Crystal record: EuZrSe3 (Pnma)

The starting structure is Materials Project mp-1106192.

Method
VASP relaxed the atoms and the lattice in PBE+U, with PBE PAW potentials (Se, Zr_sv, Eu), a 520 eV cutoff, Gaussian smearing of 0.05 eV, U = 6 eV on Eu f and 3×6×2 k-points along the computed cell's own vectors. The spins are collinear and spin–orbit coupling is left out, so no moment has an orbital part. An atom's moment is the part within a sphere round it, so the atoms' moments needn't add up to the cell's. In a test, a search of spin orders like the one below ended with antiparallel spins for three in four known antiferromagnets, and with parallel ones for seven in eight ferromagnets.

Computing times, on virtual CPUs of a shared Intel Xeon server
Method | k-points | Work | Runs | Total CPU time
PBE+U (VASP) | 3×6×2 | 1 cell of 20 atoms, relaxed | 5 | 10 h
A total includes any relaxation, mostly from another method's geometry, and further runs for band edges, spin states, other properties or references, whose cells and meshes can differ.

The PBE+U formation energy is against the pure elements, each relaxed by the same method. It includes the fitted corrections of Wang et al. (2021) that the Materials Project uses: −0.472 eV for each Se. In a test on known compounds, such values lay typically 0.05 eV per atom from measured enthalpies, and over 0.18 in one case of ten. It doesn't show whether the crystal is stable against other compounds.

Results
Net spin moment of the 20-atom cell: PBE+U gives 28.01 μB
Formation energy: PBE+U gives −1.886 eV/atom
Volume: PBE+U gives 26.06 Å³ per atom

In PBE+U the state given has parallel spins, and no gap or one of under 0.1 eV. Its spins started with sizes of 7 μB on Eu. The crystal was first relaxed from a start with parallel spins, and two other patterns of signs were then tried at that geometry. The first state is the one given. The nearest other had antiparallel spins that cancel, and lay within 1 meV per atom of Eu of it, above or below. So small a difference leaves the true order open. The relaxation kept the symmetry of the atoms and their starting spins. Any distortions of under 0.02 Å were then averaged out.

Structure
The crystal is orthorhombic (Pnma). Its 20-atom cell in extended XYZ format, in Å:
20
Lattice="9.029 0 0 0 3.9766 0 0 0 14.515" pbc="T T T"
Se 4.668 0.994 12.948
Se 0.153 0.994 8.825
Se 4.361 2.982 1.567
Se 8.876 2.982 5.69
Se 5.952 0.994 7.04
Se 1.437 0.994 0.217
Se 3.077 2.982 7.475
Se 7.592 2.982 14.298
Se 7.132 0.994 3.191
Se 2.617 0.994 4.066
Se 1.897 2.982 11.324
Se 6.412 2.982 10.449
Zr 6.063 0.994 0.824
Zr 1.548 0.994 6.433
Zr 2.966 2.982 13.691
Zr 7.481 2.982 8.082
Eu 8.521 0.994 11.925
Eu 4.007 0.994 9.847
Eu 0.508 2.982 2.59
Eu 5.022 2.982 4.668

Spin moments in μB, in the same order of atoms:
PBE+U: −0.01 −0.01 −0.01 −0.01 −0.02 −0.02 −0.02 −0.02 −0.03 −0.03 −0.03 −0.03 0.01 0.01 0.01 0.01 6.73 6.73 6.73 6.73

Experiment
The measured lattice constant a is 8.849 Å (Mar and Ibers, 1992), while PBE+U gives 9.029 Å. The measured lattice constant b is 3.937 Å (Mar and Ibers, 1992), while PBE+U gives 3.977 Å. The measured lattice constant c is 14.348 Å (Mar and Ibers, 1992), while PBE+U gives 14.515 Å.